Relaxed structures: Hf4ZrS2Se8

In Hf4ZrS2Se8, one Hf atom in 12 (site 4 of 4) was replaced by Sc, Lu or Ta. All runs used one cell of 45 atoms, in which the atoms and the lattice relaxed.

Hf4ZrS2Se8 (P3m1), relaxed in r2SCAN+rVV10:
{"group": "P3m1", "cell": {"a": 3.734, "c": 30.693}, "sites": [["Hf", "1a", 0, 0, 0.0063], ["Hf", "1a", 0, 0, 0.1937], ["Hf", "1a", 0, 0, 0.3973], ["Hf", "1a", 0, 0, 0.6], ["S", "1b", "1/3", "2/3", 0.1491], ["S", "1c", "2/3", "1/3", 0.0508], ["Se", "1b", "1/3", "2/3", 0.3462], ["Se", "1b", "1/3", "2/3", 0.549], ["Se", "1b", "1/3", "2/3", 0.7508], ["Se", "1b", "1/3", "2/3", 0.9546], ["Se", "1c", "2/3", "1/3", 0.2454], ["Se", "1c", "2/3", "1/3", 0.4483], ["Se", "1c", "2/3", "1/3", 0.651], ["Se", "1c", "2/3", "1/3", 0.8546], ["Zr", "1a", 0, 0, 0.8027]]}

Hf4ZrS2Se8 (P3m1), relaxed in HSE06+D3(BJ):
{"group": "P3m1", "cell": {"a": 3.685, "c": 29.594}, "sites": [["Hf", "1a", 0, 0, 0.0058], ["Hf", "1a", 0, 0, 0.1938], ["Hf", "1a", 0, 0, 0.3976], ["Hf", "1a", 0, 0, 0.6003], ["S", "1b", "1/3", "2/3", 0.1472], ["S", "1c", "2/3", "1/3", 0.0524], ["Se", "1b", "1/3", "2/3", 0.3443], ["Se", "1b", "1/3", "2/3", 0.5469], ["Se", "1b", "1/3", "2/3", 0.7486], ["Se", "1b", "1/3", "2/3", 0.9518], ["Se", "1c", "2/3", "1/3", 0.2478], ["Se", "1c", "2/3", "1/3", 0.451], ["Se", "1c", "2/3", "1/3", 0.6536], ["Se", "1c", "2/3", "1/3", 0.8563], ["Zr", "1a", 0, 0, 0.8025]]}

Sc substituting for Hf (site 4 of 4) in Hf4ZrS2Se8 (P3m1), 1 in 12, relaxed in r2SCAN+D3(BJ):
{"group": "P31m", "cell": {"a": 6.47, "c": 30.359}, "sites": [["Hf", "1a", 0, 0, 0.0054], ["Hf", "1a", 0, 0, 0.1944], ["Hf", "1a", 0, 0, 0.3995], ["Hf", "2b", "1/3", "2/3", 0.0054], ["Hf", "2b", "1/3", "2/3", 0.1944], ["Hf", "2b", "1/3", "2/3", 0.3995], ["Hf", "2b", "1/3", "2/3", 0.6001], ["S", "3c", 0, 0.3333, 0.0503], ["S", "3c", 0, 0.6667, 0.1495], ["Sc", "1a", 0, 0, 0.6002], ["Se", "3c", 0, 0.3333, 0.853], ["Se", "3c", 0, 0.3333, 0.4508], ["Se", "3c", 0, "1/3", 0.2466], ["Se", "3c", 0, 0.3368, 0.6514], ["Se", "3c", 0, 0.6633, 0.5489], ["Se", "3c", 0, 0.6666, 0.7484], ["Se", "3c", 0, 0.6667, 0.3479], ["Se", "3c", 0, 0.6667, 0.9532], ["Zr", "1a", 0, 0, 0.8006], ["Zr", "2b", "1/3", "2/3", 0.8006]]}

Sc substituting for Hf (site 4 of 4) in Hf4ZrS2Se8 (P3m1), 1 in 12, relaxed in rVV10:
{"group": "P31m", "cell": {"a": 6.541, "c": 30.388}, "sites": [["Hf", "1a", 0, 0, 0.0062], ["Hf", "1a", 0, 0, 0.1937], ["Hf", "1a", 0, 0, 0.3986], ["Hf", "2b", "1/3", "2/3", 0.0062], ["Hf", "2b", "1/3", "2/3", 0.1937], ["Hf", "2b", "1/3", "2/3", 0.3986], ["Hf", "2b", "1/3", "2/3", 0.6], ["S", "3c", 0, 0.3333, 0.0515], ["S", "3c", 0, "2/3", 0.1485], ["Sc", "1a", 0, 0, 0.6001], ["Se", "3c", 0, 0.3333, 0.8546], ["Se", "3c", 0, "1/3", 0.2471], ["Se", "3c", 0, 0.3333, 0.451], ["Se", "3c", 0, 0.336, 0.6523], ["Se", "3c", 0, 0.6641, 0.5479], ["Se", "3c", 0, 0.6666, 0.7482], ["Se", "3c", 0, 0.6667, 0.3461], ["Se", "3c", 0, 0.6667, 0.9529], ["Zr", "1a", 0, 0, 0.8013], ["Zr", "2b", "1/3", "2/3", 0.8014]]}

Sc substituting for Hf (site 4 of 4) in Hf4ZrS2Se8 (P3m1), 1 in 12, relaxed in r2SCAN+rVV10:
{"group": "P31m", "cell": {"a": 6.473, "c": 30.379}, "sites": [["Hf", "1a", 0, 0, 0.0055], ["Hf", "1a", 0, 0, 0.1945], ["Hf", "1a", 0, 0, 0.3993], ["Hf", "2b", "1/3", "2/3", 0.0055], ["Hf", "2b", "1/3", "2/3", 0.1945], ["Hf", "2b", "1/3", "2/3", 0.3993], ["Hf", "2b", "1/3", "2/3", 0.6], ["S", "3c", 0, 0.3333, 0.0504], ["S", "3c", 0, 0.6667, 0.1495], ["Sc", "1a", 0, 0, 0.6], ["Se", "3c", 0, 0.3333, 0.8531], ["Se", "3c", 0, "1/3", 0.2467], ["Se", "3c", 0, 0.3333, 0.4507], ["Se", "3c", 0, 0.3368, 0.6513], ["Se", "3c", 0, 0.6633, 0.5487], ["Se", "3c", 0, 0.6666, 0.7484], ["Se", "3c", 0, 0.6667, 0.3478], ["Se", "3c", 0, "2/3", 0.9533], ["Zr", "1a", 0, 0, 0.8006], ["Zr", "2b", "1/3", "2/3", 0.8007]]}

Sc substituting for Hf (site 4 of 4) in Hf4ZrS2Se8 (P3m1), 1 in 12, relaxed in HSE06+D3(BJ):
{"group": "P31m", "cell": {"a": 6.379, "c": 29.392}, "sites": [["Hf", "1a", 0, 0, 0.0052], ["Hf", "1a", 0, 0, 0.1944], ["Hf", "1a", 0, 0, 0.3988], ["Hf", "2b", "1/3", "2/3", 0.0052], ["Hf", "2b", "1/3", "2/3", 0.1944], ["Hf", "2b", "1/3", "2/3", 0.3989], ["Hf", "2b", "1/3", "2/3", 0.6003], ["S", "3c", 0, 0.3333, 0.0522], ["S", "3c", 0, 0.6667, 0.1474], ["Sc", "1a", 0, 0, 0.6003], ["Se", "3c", 0, 0.3333, 0.4525], ["Se", "3c", 0, 0.3333, 0.2488], ["Se", "3c", 0, 0.3334, 0.8555], ["Se", "3c", 0, 0.3358, 0.6538], ["Se", "3c", 0, 0.6644, 0.5468], ["Se", "3c", 0, 0.6666, 0.3451], ["Se", "3c", 0, 0.6667, 0.9508], ["Se", "3c", 0, 0.6667, 0.7471], ["Zr", "1a", 0, 0, 0.8012], ["Zr", "2b", "1/3", "2/3", 0.8012]]}

Lu substituting for Hf (site 4 of 4) in Hf4ZrS2Se8 (P3m1), 1 in 12, relaxed in r2SCAN+D3(BJ):
{"group": "P31m", "cell": {"a": 6.486, "c": 30.409}, "sites": [["Hf", "1a", 0, 0, 0.0057], ["Hf", "1a", 0, 0, 0.1941], ["Hf", "1a", 0, 0, 0.3986], ["Hf", "2b", "1/3", "2/3", 0.0057], ["Hf", "2b", "1/3", "2/3", 0.1941], ["Hf", "2b", "1/3", "2/3", 0.3986], ["Hf", "2b", "1/3", "2/3", 0.6001], ["Lu", "1a", 0, 0, 0.6002], ["S", "3c", 0, 0.3333, 0.0504], ["S", "3c", 0, 0.6667, 0.1494], ["Se", "3c", 0, 0.3333, 0.4498], ["Se", "3c", 0, 0.3333, 0.8536], ["Se", "3c", 0, "1/3", 0.2461], ["Se", "3c", 0, 0.345, 0.6523], ["Se", "3c", 0, 0.6552, 0.548], ["Se", "3c", 0, 0.6666, 0.3473], ["Se", "3c", 0, 0.6666, 0.7494], ["Se", "3c", 0, 0.6667, 0.9537], ["Zr", "1a", 0, 0, 0.8014], ["Zr", "2b", "1/3", "2/3", 0.8015]]}

Lu substituting for Hf (site 4 of 4) in Hf4ZrS2Se8 (P3m1), 1 in 12, relaxed in rVV10:
{"group": "P31m", "cell": {"a": 6.557, "c": 30.43}, "sites": [["Hf", "1a", 0, 0, 0.0065], ["Hf", "1a", 0, 0, 0.1935], ["Hf", "1a", 0, 0, 0.3978], ["Hf", "2b", "1/3", "2/3", 0.0065], ["Hf", "2b", "1/3", "2/3", 0.1935], ["Hf", "2b", "1/3", "2/3", 0.3978], ["Hf", "2b", "1/3", "2/3", 0.6], ["Lu", "1a", 0, 0, 0.6001], ["S", "3c", 0, 0.3333, 0.0516], ["S", "3c", 0, 0.6667, 0.1484], ["Se", "3c", 0, 0.3333, 0.8553], ["Se", "3c", 0, 0.3333, 0.45], ["Se", "3c", 0, 0.3333, 0.2466], ["Se", "3c", 0, 0.3449, 0.6533], ["Se", "3c", 0, 0.6552, 0.5468], ["Se", "3c", 0, 0.6666, 0.7492], ["Se", "3c", 0, 0.6667, 0.3455], ["Se", "3c", 0, 0.6667, 0.9533], ["Zr", "1a", 0, 0, 0.8021], ["Zr", "2b", "1/3", "2/3", 0.8022]]}

Lu substituting for Hf (site 4 of 4) in Hf4ZrS2Se8 (P3m1), 1 in 12, relaxed in r2SCAN+rVV10:
{"group": "P31m", "cell": {"a": 6.488, "c": 30.425}, "sites": [["Hf", "1a", 0, 0, 0.0058], ["Hf", "1a", 0, 0, 0.1942], ["Hf", "1a", 0, 0, 0.3986], ["Hf", "2b", "1/3", "2/3", 0.0058], ["Hf", "2b", "1/3", "2/3", 0.1942], ["Hf", "2b", "1/3", "2/3", 0.3986], ["Hf", "2b", "1/3", "2/3", 0.6], ["Lu", "1a", 0, 0, 0.6], ["S", "3c", 0, 0.3333, 0.0505], ["S", "3c", 0, 0.6667, 0.1495], ["Se", "3c", 0, 0.3333, 0.4497], ["Se", "3c", 0, 0.3333, 0.8537], ["Se", "3c", 0, 0.3333, 0.2463], ["Se", "3c", 0, 0.345, 0.6522], ["Se", "3c", 0, 0.6552, 0.5478], ["Se", "3c", 0, 0.6666, 0.3472], ["Se", "3c", 0, 0.6666, 0.7494], ["Se", "3c", 0, 0.6667, 0.9537], ["Zr", "1a", 0, 0, 0.8014], ["Zr", "2b", "1/3", "2/3", 0.8015]]}

Lu substituting for Hf (site 4 of 4) in Hf4ZrS2Se8 (P3m1), 1 in 12, relaxed in HSE06+D3(BJ):
{"group": "P31m", "cell": {"a": 6.397, "c": 29.462}, "sites": [["Hf", "1a", 0, 0, 0.0055], ["Hf", "1a", 0, 0, 0.1941], ["Hf", "1a", 0, 0, 0.398], ["Hf", "2b", "1/3", "2/3", 0.0055], ["Hf", "2b", "1/3", "2/3", 0.1941], ["Hf", "2b", "1/3", "2/3", 0.3981], ["Hf", "2b", "1/3", "2/3", 0.6003], ["Lu", "1a", 0, 0, 0.6004], ["S", "3c", 0, 0.3333, 0.0522], ["S", "3c", 0, 0.6667, 0.1474], ["Se", "3c", 0, 0.3331, 0.4515], ["Se", "3c", 0, 0.3333, 0.2482], ["Se", "3c", 0, 0.3334, 0.856], ["Se", "3c", 0, 0.3455, 0.6549], ["Se", "3c", 0, 0.6547, 0.5459], ["Se", "3c", 0, 0.6665, 0.3446], ["Se", "3c", 0, 0.6667, 0.9513], ["Se", "3c", 0, 0.6668, 0.7481], ["Zr", "1a", 0, 0, 0.802], ["Zr", "2b", "1/3", "2/3", 0.802]]}

Ta substituting for Hf (site 4 of 4) in Hf4ZrS2Se8 (P3m1), 1 in 12, spin-polarized, relaxed in r2SCAN+D3(BJ):
{"group": "P31m", "cell": {"a": 6.432, "c": 30.674}, "sites": [["Hf", "1a", 0, 0, 0.006], ["Hf", "1a", 0, 0, 0.1937], ["Hf", "1a", 0, 0, 0.398], ["Hf", "2b", "1/3", "2/3", 0.006], ["Hf", "2b", "1/3", "2/3", 0.1937], ["Hf", "2b", "1/3", "2/3", 0.3979], ["Hf", "2b", "1/3", "2/3", 0.6002], ["S", "3c", 0, 0.3333, 0.0508], ["S", "3c", 0, "2/3", 0.149], ["Se", "3c", 0, 0.3252, 0.6511], ["Se", "3c", 0, 0.3332, 0.8542], ["Se", "3c", 0, 0.3333, 0.2458], ["Se", "3c", 0, 0.3335, 0.4493], ["Se", "3c", 0, 0.6665, 0.7499], ["Se", "3c", 0, "2/3", 0.954], ["Se", "3c", 0, 0.6668, 0.3467], ["Se", "3c", 0, 0.6749, 0.5493], ["Ta", "1a", 0, 0, 0.6003], ["Zr", "1a", 0, 0, 0.802], ["Zr", "2b", "1/3", "2/3", 0.8021]]}

Ta substituting for Hf (site 4 of 4) in Hf4ZrS2Se8 (P3m1), 1 in 12, spin-polarized, relaxed in rVV10:
{"group": "P31m", "cell": {"a": 6.504, "c": 30.659}, "sites": [["Hf", "1a", 0, 0, 0.0066], ["Hf", "1a", 0, 0, 0.1933], ["Hf", "1a", 0, 0, 0.3976], ["Hf", "2b", "1/3", "2/3", 0.0066], ["Hf", "2b", "1/3", "2/3", 0.1933], ["Hf", "2b", "1/3", "2/3", 0.3975], ["Hf", "2b", "1/3", "2/3", 0.6], ["S", "3c", 0, 0.3333, 0.0519], ["S", "3c", 0, 0.6667, 0.1481], ["Se", "3c", 0, 0.3254, 0.6521], ["Se", "3c", 0, 0.3332, 0.8555], ["Se", "3c", 0, "1/3", 0.2465], ["Se", "3c", 0, 0.3335, 0.45], ["Se", "3c", 0, 0.6665, 0.7492], ["Se", "3c", 0, 0.6667, 0.9535], ["Se", "3c", 0, 0.6668, 0.3453], ["Se", "3c", 0, 0.6747, 0.548], ["Ta", "1a", 0, 0, 0.6003], ["Zr", "1a", 0, 0, 0.8024], ["Zr", "2b", "1/3", "2/3", 0.8025]]}

Ta substituting for Hf (site 4 of 4) in Hf4ZrS2Se8 (P3m1), 1 in 12, spin-polarized, relaxed in r2SCAN+rVV10:
{"group": "P31m", "cell": {"a": 6.434, "c": 30.7}, "sites": [["Hf", "1a", 0, 0, 0.0061], ["Hf", "1a", 0, 0, 0.1938], ["Hf", "1a", 0, 0, 0.3979], ["Hf", "2b", "1/3", "2/3", 0.0061], ["Hf", "2b", "1/3", "2/3", 0.1938], ["Hf", "2b", "1/3", "2/3", 0.3978], ["Hf", "2b", "1/3", "2/3", 0.6], ["S", "3c", 0, 0.3333, 0.0509], ["S", "3c", 0, "2/3", 0.1491], ["Se", "3c", 0, 0.3252, 0.651], ["Se", "3c", 0, 0.3332, 0.8543], ["Se", "3c", 0, 0.3333, 0.2459], ["Se", "3c", 0, 0.3335, 0.4492], ["Se", "3c", 0, 0.6665, 0.7499], ["Se", "3c", 0, 0.6667, 0.9541], ["Se", "3c", 0, 0.6668, 0.3466], ["Se", "3c", 0, 0.6749, 0.5491], ["Ta", "1a", 0, 0, 0.6002], ["Zr", "1a", 0, 0, 0.8021], ["Zr", "2b", "1/3", "2/3", 0.8022]]}
